Relaxed structures: Zr2Pt3S3Se7

In Zr2Pt3S3Se7, every Zr atom was replaced by Ti or Hf. Each began in the structure of Zr2Pt3S3Se7, and the atoms and the lattice relaxed within its symmetry.

Zr2Pt3S3Se7 (P3m1), relaxed in rev-vdW-DF2 (VASP):
{"group": "P3m1", "cell": {"a": 3.714, "c": 27.19}, "sites": [["Pt", "1a", 0, 0, 0.6185], ["Pt", "1a", 0, 0, 0.7968], ["Pt", "1a", 0, 0, 0.9864], ["S", "1b", "1/3", "2/3", 0.03], ["S", "1b", "1/3", "2/3", 0.4684], ["S", "1b", "1/3", "2/3", 0.6616], ["Se", "1b", "1/3", "2/3", 0.2477], ["Se", "1b", "1/3", "2/3", 0.8457], ["Se", "1c", "2/3", "1/3", 0.1286], ["Se", "1c", "2/3", "1/3", 0.3557], ["Se", "1c", "2/3", "1/3", 0.5701], ["Se", "1c", "2/3", "1/3", 0.748], ["Se", "1c", "2/3", "1/3", 0.9386], ["Zr", "1a", 0, 0, 0.1882], ["Zr", "1a", 0, 0, 0.4159]]}

Ti2Pt3S3Se7 (P3m1), relaxed in r2SCAN+D3(BJ) (VASP):
{"group": "P3m1", "cell": {"a": 3.608, "c": 27.825}, "sites": [["Pt", "1a", 0, 0, 0.6082], ["Pt", "1a", 0, 0, 0.7948], ["Pt", "1a", 0, 0, 0.9975], ["S", "1b", "1/3", "2/3", 0.0412], ["S", "1b", "1/3", "2/3", 0.457], ["S", "1b", "1/3", "2/3", 0.6516], ["Se", "1b", "1/3", "2/3", 0.2485], ["Se", "1b", "1/3", "2/3", 0.844], ["Se", "1c", "2/3", "1/3", 0.1413], ["Se", "1c", "2/3", "1/3", 0.3557], ["Se", "1c", "2/3", "1/3", 0.5596], ["Se", "1c", "2/3", "1/3", 0.7461], ["Se", "1c", "2/3", "1/3", 0.9492], ["Ti", "1a", 0, 0, 0.1949], ["Ti", "1a", 0, 0, 0.4106]]}

Ti2Pt3S3Se7 (P3m1), relaxed in rev-vdW-DF2 (VASP):
{"group": "P3m1", "cell": {"a": 3.63, "c": 27.157}, "sites": [["Pt", "1a", 0, 0, 0.6097], ["Pt", "1a", 0, 0, 0.7949], ["Pt", "1a", 0, 0, 0.9965], ["S", "1b", "1/3", "2/3", 0.0415], ["S", "1b", "1/3", "2/3", 0.4591], ["S", "1b", "1/3", "2/3", 0.6544], ["Se", "1b", "1/3", "2/3", 0.2492], ["Se", "1b", "1/3", "2/3", 0.8458], ["Se", "1c", "2/3", "1/3", 0.1385], ["Se", "1c", "2/3", "1/3", 0.3547], ["Se", "1c", "2/3", "1/3", 0.5594], ["Se", "1c", "2/3", "1/3", 0.7444], ["Se", "1c", "2/3", "1/3", 0.9465], ["Ti", "1a", 0, 0, 0.194], ["Ti", "1a", 0, 0, 0.4114]]}

Ti2Pt3S3Se7 (P3m1), held on the lattice of Zr2Pt3S3Se7, relaxed in r2SCAN+D3(BJ) (VASP):
{"group": "P3m1", "cell": {"a": 3.697, "c": 27.734}, "sites": [["Pt", "1a", 0, 0, 0.6107], ["Pt", "1a", 0, 0, 0.7956], ["Pt", "1a", 0, 0, 0.9945], ["S", "1b", "1/3", "2/3", 0.037], ["S", "1b", "1/3", "2/3", 0.4572], ["S", "1b", "1/3", "2/3", 0.6529], ["Se", "1b", "1/3", "2/3", 0.2457], ["Se", "1b", "1/3", "2/3", 0.8431], ["Se", "1c", "2/3", "1/3", 0.1405], ["Se", "1c", "2/3", "1/3", 0.358], ["Se", "1c", "2/3", "1/3", 0.5638], ["Se", "1c", "2/3", "1/3", 0.7482], ["Se", "1c", "2/3", "1/3", 0.9478], ["Ti", "1a", 0, 0, 0.1931], ["Ti", "1a", 0, 0, 0.4121]]}

Ti2Pt3S3Se7 (P3m1), held on the lattice of Zr2Pt3S3Se7, relaxed in rev-vdW-DF2 (VASP):
{"group": "P3m1", "cell": {"a": 3.714, "c": 27.191}, "sites": [["Pt", "1a", 0, 0, 0.6122], ["Pt", "1a", 0, 0, 0.7959], ["Pt", "1a", 0, 0, 0.9935], ["S", "1b", "1/3", "2/3", 0.0372], ["S", "1b", "1/3", "2/3", 0.4588], ["S", "1b", "1/3", "2/3", 0.6555], ["Se", "1b", "1/3", "2/3", 0.2463], ["Se", "1b", "1/3", "2/3", 0.845], ["Se", "1c", "2/3", "1/3", 0.1379], ["Se", "1c", "2/3", "1/3", 0.3568], ["Se", "1c", "2/3", "1/3", 0.5636], ["Se", "1c", "2/3", "1/3", 0.7469], ["Se", "1c", "2/3", "1/3", 0.9454], ["Ti", "1a", 0, 0, 0.1922], ["Ti", "1a", 0, 0, 0.4126]]}
